Monoclinic Sb2Ga2STe5 from first principles

Sb2Ga2STe5 was derived from In2Ga2SSe5 (Cm; itself made from In2Se3 by substitution) by replacing In by Sb, then replacing Se by Te.

Method
Structure relaxed by r2SCAN+D3(BJ) in the program VASP. Relaxed separately: rev-vdW-DF2 (VASP).

Computing times, on virtual CPUs of a shared Intel Xeon server
Method | k-points | One run
r2SCAN+D3(BJ) (VASP) | 8×5×8 | not given
r2SCAN+D3(BJ) (GPAW) | 8×5×8 | 16 min on 8 CPUs
rev-vdW-DF2 (VASP) | 8×5×8 | not given
One run is the wall time to compute the 10-atom cell from scratch, at fixed geometry with those k-points, plus any analysis of its bands, orbitals and charges, which differs between methods.

A machine-learned potential finds that this structure, once disturbed, distorts and gains at least 20 meV per atom. The formation energy's elemental references include the S8 molecule. The density of states is a broadened average over interpolated bands, and can be 20% or more from the value at the Fermi level itself.

Properties
Method | Formation energy (eV/atom) | Volume per atom (Å³) | Density of states within 0.4 eV of E_F (states/eV per atom)
r2SCAN+D3(BJ) | −0.205 | 28.93 | 0.18
rev-vdW-DF2 | −0.177 | 28.97 | 0.28

It has no band gap in r2SCAN+D3(BJ).

Structure
data_Sb2Ga2STe5
_symmetry_space_group_name_H-M 'Cm'
_symmetry_Int_Tables_number 8
_cell_length_a 20.953
_cell_length_b 3.992
_cell_length_c 7.248
_cell_angle_alpha 90
_cell_angle_beta 107.35
_cell_angle_gamma 90
loop_
_atom_site_label
_atom_site_fract_x
_atom_site_fract_y
_atom_site_fract_z
S1 0.004 0 0.9561
Ga1 0.1056 0 0.4733
Ga2 0.5839 0 0.9411
Te1 0.1629 0 0.8509
Te2 0.3201 0 0.6591
Te3 0.5086 0 0.4849
Te4 0.6611 0 0.319
Te5 0.828 0 0.1599
Sb1 0.4144 0 0.0704
Sb2 0.9114 0 0.5853